Crystal record: Sn5C4Ge (Cm)

Sn5C4Ge was built from Si5C4Ge (Cm; itself made from SiC by substitution) by replacing Si by Sn.

How was it computed?
r2SCAN: meta-GGA DFT, gave the structure
HSE06: hybrid DFT, relaxed for itself
PBEsol: plane-wave DFT, relaxed for itself

Computing times, on virtual CPUs of a shared AMD EPYC server
Method | k-points | One run
r2SCAN | 10×10×10 | 2.9 min on 2 CPUs
PBEsol | 10×10×10 | 2 min on 2 CPUs
r2SCAN+SOC | 10×10×10 | 2.6 min on 8 CPUs
HSE06 | 10×10×10 | 2 min on 16 CPUs
One run is the wall time to compute the 10-atom cell from scratch, at fixed geometry with those k-points, plus any analysis of its bands, orbitals and charges, which differs between methods.

The formation energy's elemental references include diamond-cubic C. HSE06 tends to make a metal's bands too wide and its moments too large, so a GGA is often nearer to measurement. The density of states is a broadened average over interpolated bands, and can be 20% or more from the value at the Fermi level itself.

Where are the atoms?
{"space_group": "Cm (No. 8)", "abc_angstrom": [12.331, 3.705, 9.129], "angles": [90, 119.58, 90], "sites": [["C", "2a", 0.0066, 0, 0.0229], ["C", "2a", 0.5919, 0, 0.393], ["C", "2a", 0.2095, 0, 0.8078], ["C", "2a", 0.7909, 0, 0.1777], ["Sn", "2a", 0.7752, 0, 0.4075], ["Sn", "2a", 0.4085, 0, 0.8862], ["Sn", "2a", 0.9938, 0, 0.2562], ["Sn", "2a", 0.626, 0, 0.6556], ["Sn", "2a", 0.1943, 0, 0.0403], ["Ge", "2a", 0.4031, 0, 0.6028]]}

What is known of its stability?
At 0 K, r2SCAN finds no imaginary vibration at the zone centre. In r2SCAN it is unstable against its elements.

What does the calculation predict?
Property | Method and value
Formation energy (eV/atom) | r2SCAN gives 0.700, HSE06 gives 0.774, PBEsol gives 0.733
Volume per atom (Å³) | r2SCAN gives 18.13, HSE06 gives 17.93, PBEsol gives 17.93
Density of states at E_F (states/eV per atom) | r2SCAN gives 0.04, HSE06 gives 0.02, PBEsol gives 0.10
Highest phonon at Γ (cm⁻¹) | r2SCAN gives 608, PBEsol gives 598

It has no band gap in r2SCAN, and the states at the Fermi level are mainly Ge p and Sn p. It has none in HSE06 either.